Crystal record: Y2PbSnO6 (R32)

Y2PbSnO6 was modelled from Sc2PbZrO6 (R32; itself made from LaAlO3 by substitution) by replacing Sc by Y, then replacing Zr by Sn.

GPAW relaxed the cell in PBEsol, with GPAW's PBE PAW data sets, plane waves to 800 eV, Gaussian smearing of 0.02 eV. That geometry also served for the hybrid HSE06 (VASP).

Computing times, on virtual CPUs of a shared server
Method | k-points | One run
PBEsol (GPAW) | 5×5×5 | 3.3 min on 2 CPUs
r2SCAN (VASP) | 5×5×5 | not given
HSE06 (VASP) | 3×3×3 | not given
One run is the wall time to compute the 10-atom cell from scratch, at fixed geometry with those k-points, plus any analysis of its bands, orbitals and charges, which differs between methods.

A machine-learned potential finds that this structure, once disturbed, distorts and gains at least 127 meV per atom. The HSE06 k-mesh misses a band edge, which was reached by a step of 0.16 eV along the PBEsol bands. Spin-orbit coupling is left out of the properties listed below, though the crystal holds Pb. In PBEsol, the conduction edge lies off the points of symmetry and was only roughly located, which at times puts the electron mass 10% or more off.

The crystal is trigonal (R32). Its primitive cell in JSON:
{"lattice_angstrom": [[2.9474, 1.7017, 4.9554], [-2.9474, 1.7017, 4.9554], [0.0, -3.4034, 4.9554]], "species": ["O", "O", "O", "O", "O", "O", "Y", "Y", "Sn", "Pb"], "fractional": [[0.5997, 0.0, 0.4003], [0.0, 0.4003, 0.5997], [0.4003, 0.5997, 0.0], [0.8318, 0.5, 0.1682], [0.1682, 0.8318, 0.5], [0.5, 0.1682, 0.8318], [0.7467, 0.7467, 0.7467], [0.2533, 0.2533, 0.2533], [0.5, 0.5, 0.5], [0.0, 0.0, 0.0]]}

At 0 K, local-orbital optB88-vdW in the program SIESTA finds it unstable, with imaginary vibration at the zone centre (down to 172i cm⁻¹).

Band gap (eV): PBEsol gives 1.13, HSE06 gives 2.16
Formation energy (eV/atom): PBEsol gives −2.325
Volume per atom (Å³): PBEsol gives 14.91
Harmonic-mean electron mass (m_e): PBEsol gives 4.345

In PBEsol the gap is indirect; the valence edge is mainly O p; the conduction edge is mainly O p and Sn s. Local-orbital optB88-vdW in the program SIESTA disagrees on the harmonic-mean electron mass, giving 8.486 m_e. r2SCAN in the program VASP disagrees on the harmonic-mean electron mass, giving 2.901 m_e.